Relaxed structures: Cd3Se2Te

In Cd3Se2Te, one Cd atom in 18 (next to 4 Se) was replaced by Al, Ga or Sb. All runs used one cell of 36 atoms, in which the atoms and the lattice relaxed.

Al substituting for Cd (next to 4 Se) in Cd3Se2Te (P31m), 1 in 18, relaxed in r2SCAN (VASP):
{"group": "R3m", "cell": {"a": 13.325, "c": 21.668}, "sites": [["Al", "3a", 0, 0, 0.1664], ["Cd", "3a", 0, 0, 0.5012], ["Cd", "3a", 0, 0, 0.8336], ["Cd", "9b", 0.2092, 0.1046, 0.0057], ["Cd", "9b", 0.2114, 0.1057, 0.6715], ["Cd", "9b", 0.2116, 0.1058, 0.3337], ["Cd", "18c", 0.0033, 0.3346, 0.1606], ["Se", "3a", 0, 0, 0.28], ["Se", "3a", 0, 0, 0.6248], ["Se", "3a", 0, 0, 0.9574], ["Se", "9b", 0.2017, 0.1008, 0.1305], ["Se", "9b", 0.2171, 0.1086, 0.4566], ["Se", "9b", 0.2199, 0.1099, 0.7938], ["Te", "18c", 0.0002, 0.335, 0.292]]}

Al substituting for Cd (next to 4 Se) in Cd3Se2Te (P31m), 1 in 18, relaxed in PBEsol (VASP):
{"group": "R3m", "cell": {"a": 13.215, "c": 21.475}, "sites": [["Al", "3a", 0, 0, 0.1662], ["Cd", "3a", 0, 0, 0.5011], ["Cd", "3a", 0, 0, 0.8336], ["Cd", "9b", 0.2095, 0.1048, 0.0055], ["Cd", "9b", 0.2115, 0.1058, 0.6715], ["Cd", "9b", 0.2119, 0.106, 0.3337], ["Cd", "18c", 0.0033, 0.3347, 0.1607], ["Se", "3a", 0, 0, 0.2811], ["Se", "3a", 0, 0, 0.6247], ["Se", "3a", 0, 0, 0.9575], ["Se", "9b", 0.2042, 0.1021, 0.1303], ["Se", "9b", 0.2172, 0.1086, 0.4567], ["Se", "9b", 0.22, 0.11, 0.7939], ["Te", "18c", 0.0003, 0.3351, 0.292]]}

Ga substituting for Cd (next to 4 Se) in Cd3Se2Te (P31m), 1 in 18, relaxed in r2SCAN (VASP):
{"group": "R3m", "cell": {"a": 13.319, "c": 21.709}, "sites": [["Cd", "3a", 0, 0, 0.5013], ["Cd", "3a", 0, 0, 0.835], ["Cd", "9b", 0.2109, 0.1055, 0.3355], ["Cd", "9b", 0.2114, 0.1057, 0.0048], ["Cd", "9b", 0.2118, 0.1059, 0.6707], ["Cd", "18c", 0.0008, 0.3338, 0.1606], ["Ga", "3a", 0, 0, 0.1666], ["Se", "3a", 0, 0, 0.285], ["Se", "3a", 0, 0, 0.6245], ["Se", "3a", 0, 0, 0.9583], ["Se", "9b", 0.2109, 0.1055, 0.1284], ["Se", "9b", 0.2184, 0.1092, 0.4582], ["Se", "9b", 0.2189, 0.1095, 0.793], ["Te", "18c", 0.0005, 0.3334, 0.6249]]}

Ga substituting for Cd (next to 4 Se) in Cd3Se2Te (P31m), 1 in 18, relaxed in PBEsol (VASP):
{"group": "R3m", "cell": {"a": 13.206, "c": 21.518}, "sites": [["Cd", "3a", 0, 0, 0.5012], ["Cd", "3a", 0, 0, 0.8349], ["Cd", "9b", 0.2113, 0.1056, 0.3353], ["Cd", "9b", 0.2115, 0.1057, 0.0049], ["Cd", "9b", 0.2119, 0.1059, 0.6707], ["Cd", "18c", 0.001, 0.334, 0.1607], ["Ga", "3a", 0, 0, 0.1664], ["Se", "3a", 0, 0, 0.285], ["Se", "3a", 0, 0, 0.6244], ["Se", "3a", 0, 0, 0.9583], ["Se", "9b", 0.2114, 0.1057, 0.1285], ["Se", "9b", 0.2183, 0.1092, 0.4581], ["Se", "9b", 0.219, 0.1095, 0.7931], ["Te", "18c", 0.0001, 0.334, 0.2915]]}

Sb substituting for Cd (next to 4 Se) in Cd3Se2Te (P31m), 1 in 18, spin-polarized, relaxed in r2SCAN (VASP):
{"group": "R3m", "cell": {"a": 13.378, "c": 21.924}, "sites": [["Cd", "3a", 0, 0, 0.5032], ["Cd", "3a", 0, 0, 0.8363], ["Cd", "9b", 0.2059, 0.1029, 0.34], ["Cd", "9b", 0.2123, 0.1062, 0.671], ["Cd", "9b", 0.216, 0.108, 0.9999], ["Cd", "18c", 0.0016, 0.3385, 0.1635], ["Sb", "3a", 0, 0, 0.1413], ["Se", "3a", 0, 0, 0.2928], ["Se", "3a", 0, 0, 0.626], ["Se", "3a", 0, 0, 0.9587], ["Se", "9b", 0.214, 0.428, 0.7884], ["Se", "9b", 0.2183, 0.1091, 0.7931], ["Se", "9b", 0.219, 0.1095, 0.4616], ["Te", "18c", 0, 0.3301, 0.2923]]}

Sb substituting for Cd (next to 4 Se) in Cd3Se2Te (P31m), 1 in 18, spin-polarized, relaxed in PBEsol (VASP):
{"group": "R3m", "cell": {"a": 13.279, "c": 21.676}, "sites": [["Cd", "3a", 0, 0, 0.5026], ["Cd", "3a", 0, 0, 0.8374], ["Cd", "9b", 0.2078, 0.1039, 0.3382], ["Cd", "9b", 0.2115, 0.1058, 0.6713], ["Cd", "9b", 0.216, 0.108, 0.0006], ["Cd", "18c", 0.0027, 0.3396, 0.163], ["Sb", "3a", 0, 0, 0.1482], ["Se", "3a", 0, 0, 0.2895], ["Se", "3a", 0, 0, 0.6256], ["Se", "3a", 0, 0, 0.9604], ["Se", "9b", 0.2146, 0.4292, 0.7894], ["Se", "9b", 0.2178, 0.1089, 0.7935], ["Se", "9b", 0.2183, 0.1091, 0.4602], ["Te", "18c", 0.0009, 0.3313, 0.2922]]}
